Relaxed structures: Pb2SO4F2

Films of Pb2SO4F2 with (001) faces were cut to different thicknesses. Each has the bulk's composition, and bare surfaces. The in-plane lattice was held at the bulk's, and all atoms relaxed.

The (001) surface of Pb2SO4F2 (C2/c), 4.1 Å film, relaxed in HSE06:
9
Lattice="4.464 0 0 -2.232 7.2017 0 0 0 15.8491" pbc="T T F"
O 1.445 0.103 6.842
Pb 1.958 5.476 6.869
F -0.227 4.333 7.121
O 3.127 1.737 7.362
S 2.262 0.668 7.925
O 0.895 6.8 8.487
F 2.005 4.203 8.728
O 1.445 1.232 9.007
Pb -0.274 3.06 8.98

The (001) surface of Pb2SO4F2 (C2/c), 4.1 Å film, relaxed in PBEsol:
9
Lattice="4.4192 0 0 -2.2096 7.1506 0 0 0 15.8491" pbc="T T F"
O 1.43 0.087 6.83
Pb 1.942 5.435 6.864
F -0.257 4.321 7.113
O 3.12 1.733 7.333
S 2.251 0.663 7.925
O 0.911 6.743 8.516
F 1.953 4.156 8.736
O 1.43 1.239 9.019
Pb -0.268 3.042 8.985

The (001) surface of Pb2SO4F2 (C2/c), 4.1 Å film, relaxed in r2SCAN:
9
Lattice="4.4312 0 0 -2.2156 7.1586 0 0 0 15.8491" pbc="T T F"
O 1.443 0.095 6.837
Pb 1.94 5.437 6.842
F -0.264 4.333 7.147
O 3.13 1.735 7.352
S 2.262 0.664 7.925
O 0.915 6.751 8.497
F 1.952 4.152 8.702
O 1.443 1.232 9.012
Pb -0.276 3.049 9.007

The (001) surface of Pb2SO4F2 (C2/c), 8.2 Å film, relaxed in HSE06:
18
Lattice="4.464 0 0 -2.232 7.2017 0 0 0 19.9405" pbc="T T F"
O 1.406 0.257 6.743
Pb 2.167 5.487 6.753
F -0.098 4.463 6.958
O 2.737 2.028 7.688
S 2.114 0.723 7.947
O 0.89 6.913 8.334
F 2.394 4.729 8.884
O 1.155 0.877 9.068
Pb -0.058 3.257 9.112
Pb 2.29 6.615 10.828
O 3.309 1.793 10.872
F -0.162 5.143 11.056
O 1.342 2.959 11.607
S 2.35 1.947 11.993
O 1.727 0.642 12.253
F 2.33 5.409 12.983
O 3.058 2.413 13.198
Pb 0.065 4.385 13.188

The (001) surface of Pb2SO4F2 (C2/c), 8.2 Å film, relaxed in PBEsol:
18
Lattice="4.4192 0 0 -2.2096 7.1506 0 0 0 19.9405" pbc="T T F"
O 1.386 0.255 6.744
Pb 2.147 5.43 6.781
F -0.094 4.421 6.968
O 2.73 2.035 7.699
S 2.091 0.726 7.965
O 0.881 6.839 8.377
F 2.359 4.682 8.929
O 1.119 0.893 9.095
Pb -0.001 3.248 9.152
O 3.3 1.759 10.845
Pb 2.211 6.554 10.789
F -0.149 5.12 11.011
O 1.328 2.963 11.564
S 2.328 1.925 11.975
O 1.689 0.616 12.241
F 2.304 5.381 12.972
O 3.034 2.396 13.196
Pb 0.063 4.372 13.159

The (001) surface of Pb2SO4F2 (C2/c), 8.2 Å film, relaxed in r2SCAN:
18
Lattice="4.4312 0 0 -2.2156 7.1586 0 0 0 19.9405" pbc="T T F"
Pb 2.16 5.441 6.748
O 1.381 0.264 6.76
F -0.1 4.439 6.965
O 2.719 2.033 7.719
S 2.093 0.723 7.974
O 0.882 6.853 8.359
F 2.387 4.714 8.899
O 1.132 0.872 9.103
Pb 0.002 3.259 9.145
O 3.299 1.783 10.838
Pb 2.213 6.554 10.795
F -0.172 5.099 11.041
O 1.334 2.96 11.582
S 2.338 1.932 11.967
O 1.712 0.622 12.221
F 2.316 5.374 12.976
O 3.05 2.39 13.18
Pb 0.055 4.372 13.192

The (001) surface of Pb2SO4F2 (C2/c), 12.3 Å film, relaxed in HSE06:
27
Lattice="4.464 0 0 -2.232 7.2017 0 0 0 24.0318" pbc="T T F"
O 1.402 0.288 6.707
Pb 2.136 5.539 6.686
F -0.123 4.522 6.957
O 2.723 2.076 7.643
S 2.112 0.77 7.906
O 0.908 6.964 8.275
F 2.332 4.738 8.807
O 1.166 0.907 9.037
Pb -0.089 3.36 9.117
Pb 2.244 6.615 10.688
O 3.329 1.769 10.836
F -0.182 5.267 10.849
O 1.641 3.2 11.768
S 2.456 2.003 12.016
O 1.641 0.806 12.264
O 3.329 2.237 13.196
F 2.05 5.94 13.183
Pb 0.012 4.593 13.344
Pb -0.089 0.646 14.915
O 1.166 3.099 14.995
F 0.1 6.469 15.225
O 3.14 4.243 15.756
S 2.112 3.236 16.126
O 2.723 1.93 16.389
F 2.109 6.686 17.075
O 1.402 3.717 17.325
Pb -0.096 5.668 17.346

The (001) surface of Pb2SO4F2 (C2/c), 12.3 Å film, relaxed in PBEsol:
27
Lattice="4.4192 0 0 -2.2096 7.1506 0 0 0 24.0318" pbc="T T F"
O 1.386 0.27 6.73
Pb 2.124 5.458 6.751
F -0.111 4.452 7.01
O 2.728 2.062 7.678
S 2.09 0.756 7.948
O 0.894 6.869 8.349
F 2.302 4.665 8.885
O 1.125 0.915 9.081
Pb -0.029 3.311 9.192
Pb 2.164 6.526 10.689
O 3.293 1.704 10.833
F -0.148 5.246 10.857
O 1.594 3.189 11.714
S 2.411 1.989 12.016
O 1.594 0.789 12.318
O 3.293 2.273 13.198
F 2.061 5.881 13.175
Pb -0.045 4.602 13.343
Pb -0.029 0.666 14.84
O 1.125 3.062 14.951
F 0.092 6.463 15.146
O -1.316 4.259 15.683
S 2.09 3.221 16.084
O 2.728 1.915 16.354
F 2.099 6.675 17.022
O 1.386 3.707 17.301
Pb -0.085 5.67 17.28

The (001) surface of Pb2SO4F2 (C2/c), 12.3 Å film, relaxed in r2SCAN:
27
Lattice="4.4312 0 0 -2.2156 7.1586 0 0 0 24.0318" pbc="T T F"
O 1.381 0.272 6.743
Pb 2.136 5.466 6.708
F -0.115 4.473 7.003
O 2.704 2.063 7.69
S 2.093 0.751 7.949
O 0.907 6.891 8.317
F 2.321 4.694 8.843
O 1.146 0.881 9.089
Pb -0.025 3.326 9.176
Pb 2.16 6.531 10.679
O 3.307 1.726 10.837
F -0.168 5.239 10.827
O 1.615 3.189 11.733
S 2.429 1.991 12.016
O 1.615 0.793 12.299
O 3.307 2.256 13.195
F 2.047 5.901 13.205
Pb -0.055 4.609 13.352
Pb -0.025 0.656 14.856
O 1.146 3.1 14.943
F 0.105 6.446 15.188
O -1.309 4.249 15.715
S 2.093 3.231 16.083
O 2.704 1.918 16.342
F 2.1 6.667 17.029
O 1.381 3.709 17.289
Pb -0.08 5.674 17.323

The (001) surface of Pb2SO4F2 (C2/c), 16.4 Å film, relaxed in HSE06:
36
Lattice="4.464 0 0 -2.232 7.2017 0 0 0 28.1231" pbc="T T F"
O 1.421 0.304 6.657
Pb 2.148 5.541 6.658
F -0.101 4.529 6.939
O 2.751 2.087 7.597
S 2.127 0.787 7.857
O 0.914 6.974 8.237
F 2.344 4.747 8.782
O 1.175 0.934 8.982
Pb -0.077 3.36 9.104
Pb 2.249 6.62 10.632
O 3.323 1.773 10.806
F -0.16 5.301 10.852
O 1.65 3.234 11.722
S 2.456 2.036 11.984
O 1.627 0.849 12.247
F 2.092 5.935 13.083
O 3.333 2.278 13.159
Pb 0.026 4.676 13.352
Pb -0.026 0.665 14.772
O 1.131 3.063 14.964
F 0.14 6.608 15.04
O 2.837 4.492 15.876
S 2.008 3.305 16.139
O 2.814 2.107 16.401
F 0.161 0.04 17.271
O 1.141 3.568 17.317
Pb -0.017 5.923 17.491
Pb 0.077 1.981 19.019
O -1.175 4.407 19.141
F 2.12 0.594 19.341
O 1.318 5.568 19.887
S 2.337 4.554 20.266
O 1.713 3.254 20.526
F 0.101 0.812 21.184
O -1.421 5.037 21.466
Pb 0.084 7.002 21.466

The (001) surface of Pb2SO4F2 (C2/c), 16.4 Å film, relaxed in PBEsol:
36
Lattice="4.4192 0 0 -2.2096 7.1506 0 0 0 28.1231" pbc="T T F"
O 1.403 0.291 6.712
Pb 2.139 5.469 6.75
F -0.093 4.467 7.018
O 2.753 2.078 7.664
S 2.104 0.777 7.931
O 0.897 6.883 8.34
F 2.314 4.679 8.887
O 1.133 0.943 9.059
Pb -0.019 3.321 9.206
Pb 2.174 6.537 10.668
O 3.285 1.713 10.826
F -0.136 5.269 10.902
O 1.6 3.219 11.703
S 2.412 2.018 12.01
O 1.581 0.825 12.317
F 2.092 5.863 13.112
O 3.299 2.3 13.187
Pb -0.033 4.652 13.385
Pb 0.033 0.65 14.738
O 1.12 3.003 14.936
F 0.117 6.59 15.012
O 2.838 4.478 15.806
S 2.008 3.285 16.113
O 2.819 2.084 16.42
F 0.136 0.034 17.221
O 1.134 3.59 17.297
Pb 0.036 5.917 17.455
Pb 0.019 1.981 18.917
O -1.133 4.36 19.064
F 2.105 0.624 19.237
O 1.312 5.57 19.783
S 2.315 4.526 20.192
O 1.666 3.225 20.459
F 0.093 0.836 21.105
O -1.403 5.012 21.411
Pb 0.071 6.984 21.373

The (001) surface of Pb2SO4F2 (C2/c), 16.4 Å film, relaxed in r2SCAN:
36
Lattice="4.4312 0 0 -2.2156 7.1586 0 0 0 28.1231" pbc="T T F"
O 1.395 0.293 6.711
Pb 2.148 5.474 6.696
F -0.098 4.484 6.998
O 2.731 2.076 7.662
S 2.105 0.77 7.919
O 0.908 6.901 8.296
F 2.333 4.704 8.834
O 1.152 0.911 9.053
Pb -0.018 3.332 9.178
Pb 2.171 6.539 10.649
O 3.299 1.734 10.822
F -0.158 5.257 10.868
O 1.62 3.217 11.714
S 2.427 2.017 12.001
O 1.597 0.827 12.285
F 2.084 5.877 13.114
O 3.307 2.277 13.178
Pb -0.034 4.66 13.381
Pb 0.035 0.649 14.742
O 1.125 3.032 14.945
F 0.132 6.59 15.009
O 2.834 4.482 15.838
S 2.005 3.292 16.122
O 2.812 2.092 16.409
F 0.158 0.051 17.255
O 1.132 3.574 17.301
Pb 0.045 5.928 17.474
Pb 0.018 1.976 18.945
O -1.152 4.398 19.07
F 2.098 0.605 19.289
O 1.308 5.567 19.827
S 2.326 4.539 20.204
O 1.7 3.233 20.461
F 0.098 0.825 21.125
O -1.395 5.016 21.412
Pb 0.067 6.994 21.427
